Relaxed structures: RbScTl2I6

In RbScTl2I6, one Tl atom in 6 (site 1 of 2) was replaced by Mg or Pb. All runs used one cell of 30 atoms, in which the atoms and the lattice relaxed.

RbScTl2I6 (R3), relaxed in r2SCAN+rVV10:
{"group": "R3", "cell": {"a": 8.569, "c": 20.929}, "sites": [["I", "9b", 0.0625, 0.667, 0.2586], ["I", "9b", 0.0738, 0.3726, 0.0974], ["Rb", "3a", 0, 0, 0.9966], ["Sc", "3a", 0, 0, 0.5083], ["Tl", "3a", 0, 0, 0.1951], ["Tl", "3a", 0, 0, 0.7167]]}

Mg substituting for Tl (site 1 of 2) in RbScTl2I6 (R3), 1 in 6, spin-polarized, relaxed in r2SCAN:
30
Lattice="-8.1787 0 0 -4.0893 7.0829 0 0 0 -22.8728" pbc="T T T"
I -6.573 3.07 -21.535
I -10.412 4.158 -21.535
I -7.551 6.938 -21.535
Rb 0 0 -20.688
Sc -8.179 4.722 -19.739
Tl -4.089 2.361 -19.513
I -9.047 2.508 -18.001
I -5.827 5.077 -18.001
I -9.662 6.581 -18.001
Rb -4.089 2.361 -15.784
Tl 0 0 -15.654
I -2.321 0.472 -13.215
I -6.61 1.774 -13.215
I -3.337 4.838 -13.215
Tl -8.179 4.722 -12.129
Sc 0 0 -11.48
I -8.989 2.244 -9.858
I -5.627 5.26 -9.858
I -9.92 6.663 -9.858
Tl -4.089 2.361 -8.574
Rb -8.179 4.722 -7.222
I -2.442 0.535 -5.92
I -6.495 1.847 -5.92
I -3.331 4.701 -5.92
Sc -4.089 2.361 -4.168
Mg 0 0 -4.123
I -5.743 0.481 -2.491
I -1.634 1.869 -2.491
I -4.891 4.733 -2.491
Tl -8.179 4.722 -1.343

Mg substituting for Tl (site 1 of 2) in RbScTl2I6 (R3), 1 in 6, spin-polarized, relaxed in PBEsol:
30
Lattice="-8.0196 0 0 -4.0098 6.9452 0 0 0 -22.4985" pbc="T T T"
I -6.412 3.033 -21.209
I -10.206 4.036 -21.209
I -7.44 6.821 -21.209
Rb 0 0 -20.381
Sc -8.02 4.63 -19.416
Tl -4.01 2.315 -19.175
I -8.869 2.439 -17.718
I -5.697 4.99 -17.718
I -9.492 6.461 -17.718
Rb -4.01 2.315 -15.519
Tl 0 0 -15.362
I -2.296 0.446 -12.99
I -6.485 1.766 -12.99
I -3.248 4.733 -12.99
Tl -8.02 4.63 -11.888
Sc 0 0 -11.277
I -8.829 2.216 -9.669
I -5.524 5.136 -9.669
I -9.705 6.538 -9.669
Tl -4.01 2.315 -8.464
Rb -8.02 4.63 -7.055
I -2.372 0.587 -5.863
I -6.325 1.761 -5.863
I -3.332 4.597 -5.863
Mg 0 0 -4.074
Sc -4.01 2.315 -4.124
I -5.602 0.497 -2.443
I -1.64 1.845 -2.443
I -4.788 4.602 -2.443
Tl -8.02 4.63 -1.281

Mg substituting for Tl (site 1 of 2) in RbScTl2I6 (R3), 1 in 6, spin-polarized, relaxed in r2SCAN+rVV10:
30
Lattice="-8.0931 0 0 -4.0466 7.0089 0 0 0 -22.116" pbc="T T T"
I -6.468 3.056 -20.939
I -10.306 4.073 -20.939
I -7.506 6.888 -20.939
Rb 0 0 -20.248
Sc -8.093 4.673 -19.149
Tl -4.047 2.336 -18.899
I -8.917 2.447 -17.437
I -5.753 5.072 -17.437
I -9.609 6.499 -17.437
Rb -4.047 2.336 -15.31
Tl 0 0 -15.114
I -2.312 0.558 -12.707
I -6.454 1.723 -12.707
I -3.374 4.728 -12.707
Tl -8.093 4.673 -11.771
Sc 0 0 -11.006
I -8.789 2.276 -9.409
I -5.67 5.268 -9.409
I -9.821 6.473 -9.409
Tl -4.047 2.336 -8.484
Rb -8.093 4.673 -6.738
I -2.38 0.6 -5.771
I -6.383 1.761 -5.771
I -3.377 4.648 -5.771
Mg 0 0 -3.986
Sc -4.047 2.336 -3.983
I -5.734 0.536 -2.287
I -1.644 1.775 -2.287
I -4.762 4.698 -2.287
Tl -8.093 4.673 -1.447

Pb substituting for Tl (site 1 of 2) in RbScTl2I6 (R3), 1 in 6, spin-polarized, relaxed in r2SCAN:
30
Lattice="-8.4071 0 0 -4.2035 7.2807 0 0 0 -22.4617" pbc="T T T"
Rb 0 0 -21.97
I -6.925 3.09 -20.979
I -10.676 4.452 -20.979
I -7.621 7.019 -20.979
Tl -4.204 2.427 -19.171
Sc -8.407 4.854 -19.151
I -9.473 2.708 -17.515
I -6.016 5.003 -17.515
I -9.732 6.85 -17.515
Tl 0 0 -15.56
Rb -4.204 2.427 -15.333
I -2.349 0.319 -13.038
I -6.956 1.874 -13.038
I -3.306 5.087 -13.038
Tl -8.407 4.854 -11.867
Sc 0 0 -11.321
I -9.299 2.231 -9.689
I -5.689 5.393 -9.689
I -10.233 6.938 -9.689
Tl -4.204 2.427 -8.467
Rb -8.407 4.854 -7.307
I -2.805 0.481 -5.771
I -6.588 2.189 -5.771
I -3.217 4.611 -5.771
Pb 0 0 -4.127
Sc -4.204 2.427 -3.981
I -5.805 0.546 -2.247
I -1.774 1.981 -2.247
I -5.032 4.754 -2.247
Tl -8.407 4.854 -1.152

Pb substituting for Tl (site 1 of 2) in RbScTl2I6 (R3), 1 in 6, spin-polarized, relaxed in PBEsol:
30
Lattice="-8.2503 0 0 -4.1251 7.1449 0 0 0 -21.9738" pbc="T T T"
Rb 0 0 -21.177
I -6.7 3.107 -20.639
I -10.46 4.248 -20.639
I -7.592 6.934 -20.639
Tl -4.125 2.382 -18.757
Sc -8.25 4.763 -18.807
I -9.265 2.604 -17.212
I -5.873 4.964 -17.212
I -9.613 6.721 -17.212
Tl 0 0 -15.205
Rb -4.125 2.382 -15.014
I -2.326 0.27 -12.759
I -6.854 1.879 -12.759
I -3.196 4.996 -12.759
Tl -8.25 4.763 -11.547
Sc 0 0 -11.064
I -9.147 2.199 -9.443
I -5.581 5.269 -9.443
I -10.023 6.822 -9.443
Tl -4.125 2.382 -8.322
Rb -8.25 4.763 -7.075
I -2.724 0.542 -5.659
I -6.419 2.088 -5.659
I -3.233 4.515 -5.659
Pb 0 0 -3.993
Sc -4.125 2.382 -3.867
I -5.69 0.591 -2.148
I -1.792 1.921 -2.148
I -4.893 4.632 -2.148
Tl -8.25 4.763 -1.178
